In2BAs2Sb (I-4m2)

This crystal was built from In2GaAs2Sb (I-4m2; itself made from In2GaAs3 by substitution) by replacing Ga by B.

The geometry is from r2SCAN (VASP, 520 eV cutoff) under symmetry constraints. Values from PBEsol (VASP) and the machine-learned potential MACE-MPA-0 follow a separate relaxation.

Computing times, on virtual CPUs of a shared server
Method | k-points | One run
r2SCAN (VASP) | 8×8×8 | not given
r2SCAN (GPAW) | 8×8×8 | 11 min on 8 CPUs
PBEsol (VASP) | 8×8×8 | not given
r2SCAN+rVV10 (VASP) | 8×8×8 | not given
MACE-MPA-0 | n/a | under 1 s on 1 CPU
One run is the wall time to compute the 6-atom cell from scratch, at fixed geometry with those k-points, plus any analysis of its bands, orbitals and charges, which differs between methods.

The density of states is a broadened average over interpolated bands, and can be 20% or more from the value at the Fermi level itself.

The crystal is tetragonal (I-4m2). Its primitive cell in POSCAR format:
In2BAs2Sb
1.0
0 -4.0472 0
-4.0472 0 0
2.0236 -2.0236 -9.1511
B As In Sb
1 2 2 1
Direct
0 0 0
0.5579 0.9421 0.8841
0.9421 0.5579 0.1159
0.3521 0.6479 0.2957
0.6479 0.3521 0.7043
0.25 0.25 0.5

Property | Method and value
Formation energy (eV/atom) | r2SCAN gives 0.137, PBEsol gives 0.249, MACE-MPA-0 gives 0.157
Volume per atom (Å³) | r2SCAN gives 24.98, PBEsol gives 24.52, MACE-MPA-0 gives 25.27
Density of states at E_F (states/eV per atom) | r2SCAN gives 0.17, PBEsol gives 0.22
Highest phonon at Γ (cm⁻¹) | PBEsol gives 447, MACE-MPA-0 gives 371

It has no band gap in r2SCAN.

At 0 K, PBEsol finds it unstable against strain. In r2SCAN it is unstable against its elements.